Relaxed structures: K2PdCl4

One point defect at a time was put into strained K2PdCl4: Cl vacancy; K vacancy; Pd vacancy. The perfect cell has 28 atoms. Its lattice was held, and the atoms relaxed.

K2PdCl4 (P4/mmm), under +0.75% of biaxial strain in the (001) plane, relaxed in PBEsol (Quantum ESPRESSO):
{"group": "P4/mmm", "cell": {"a": 7.037, "c": 4.045}, "sites": [["Cl", "4j", 0.2311, 0.2311, 0], ["K", "2e", 0, 0.5, 0.5], ["Pd", "1a", 0, 0, 0]]}

K2PdCl4 (P4/mmm), under +0.75% of biaxial strain in the (001) plane, relaxed in vdW-DF-cx (SIESTA):
{"group": "P4/mmm", "cell": {"a": 7.037, "c": 3.993}, "sites": [["Cl", "4j", 0.2341, 0.2341, 0], ["K", "2e", 0, 0.5, 0.5], ["Pd", "1a", 0, 0, 0]]}

A neutral Cl vacancy in K2PdCl4 (P4/mmm), under +0.75% of biaxial strain in the (001) plane, 28-atom cell, spin-polarized, relaxed in PBEsol (Quantum ESPRESSO):
{"group": "Imm2", "cell": {"a": 9.952, "b": 16.182, "c": 9.952}, "sites": [["Cl", "2a", 0, 0, 0.238], ["Cl", "2a", 0, 0, 0.7759], ["Cl", "2b", 0, 0.5, 0.2534], ["Cl", "4c", 0.2317, 0, 0.0077], ["Cl", "4c", 0.2321, 0.5, 0.9858], ["Cl", "4d", 0, 0.252, 0.2282], ["Cl", "4d", 0, 0.255, 0.7659], ["Cl", "8e", 0.2311, 0.2494, 0.9975], ["K", "8e", 0.2397, 0.1284, 0.2523], ["K", "8e", 0.2471, 0.3785, 0.2441], ["Pd", "2a", 0, 0, 0.0075], ["Pd", "2b", 0, 0.5, 0.0112], ["Pd", "4d", 0, 0.2521, 0.9969]]}

A neutral Cl vacancy in K2PdCl4 (P4/mmm), under +0.75% of biaxial strain in the (001) plane, 28-atom cell, spin-polarized, relaxed in vdW-DF-cx (SIESTA):
{"group": "Imm2", "cell": {"a": 9.952, "b": 15.974, "c": 9.952}, "sites": [["Cl", "2a", 0, 0, 0.2405], ["Cl", "2a", 0, 0, 0.7725], ["Cl", "2b", 0, 0.5, 0.2572], ["Cl", "4c", 0.2348, 0, 0.0071], ["Cl", "4c", 0.2362, 0.5, 0.9889], ["Cl", "4d", 0, 0.2512, 0.2305], ["Cl", "4d", 0, 0.2552, 0.7622], ["Cl", "8e", 0.2341, 0.249, 0.9971], ["K", "8e", 0.2426, 0.1274, 0.2515], ["K", "8e", 0.2479, 0.3779, 0.2444], ["Pd", "2a", 0, 0, 0.0071], ["Pd", "2b", 0, 0.5, 0.0108], ["Pd", "4d", 0, 0.2518, 0.9964]]}

A neutral K vacancy in K2PdCl4 (P4/mmm), under +0.75% of biaxial strain in the (001) plane, 28-atom cell, spin-polarized, relaxed in PBEsol (Quantum ESPRESSO):
{"group": "Fmmm", "cell": {"a": 14.074, "b": 14.074, "c": 16.182}, "sites": [["Cl", "32p", 0.1154, 0.1405, 0.1272], ["Cl", "32p", 0.1156, 0.1304, 0.374], ["K", "4b", 0, 0, 0.5], ["K", "8e", 0.25, 0.25, 0], ["K", "8f", 0.25, 0.25, 0.25], ["K", "8i", 0, 0, 0.2392], ["Pd", "16m", 0, 0.2455, 0.373]]}

A neutral K vacancy in K2PdCl4 (P4/mmm), under +0.75% of biaxial strain in the (001) plane, 28-atom cell, spin-polarized, relaxed in vdW-DF-cx (SIESTA):
{"group": "Fmmm", "cell": {"a": 14.074, "b": 14.074, "c": 15.974}, "sites": [["Cl", "32p", 0.1164, 0.1372, 0.1244], ["Cl", "32p", 0.117, 0.1301, 0.3735], ["K", "4b", 0, 0, 0.5], ["K", "8e", 0.25, 0.25, 0], ["K", "8f", 0.25, 0.25, 0.25], ["K", "8i", 0, 0, 0.2398], ["Pd", "16m", 0, 0.2471, 0.3743]]}

A neutral Pd vacancy in K2PdCl4 (P4/mmm), under +0.75% of biaxial strain in the (001) plane, 28-atom cell, spin-polarized, relaxed in PBEsol (Quantum ESPRESSO):
{"group": "I4/mmm", "cell": {"a": 9.952, "c": 16.182}, "sites": [["Cl", "8i", 0, 0.2493, 0], ["Cl", "8j", 0, 0.2296, 0.5], ["Cl", "16n", 0, 0.2301, 0.2599], ["K", "16m", 0.2383, 0.2383, 0.1212], ["Pd", "2b", 0, 0, 0.5], ["Pd", "4e", 0, 0, 0.2618]]}

A neutral Pd vacancy in K2PdCl4 (P4/mmm), under +0.75% of biaxial strain in the (001) plane, 28-atom cell, spin-polarized, relaxed in vdW-DF-cx (SIESTA):
{"group": "I4/mmm", "cell": {"a": 9.952, "c": 15.974}, "sites": [["Cl", "8i", 0, 0.2442, 0], ["Cl", "8j", 0, 0.233, 0.5], ["Cl", "16n", 0, 0.2334, 0.259], ["K", "16m", 0.241, 0.241, 0.1226], ["Pd", "2b", 0, 0, 0.5], ["Pd", "4e", 0, 0, 0.2616]]}
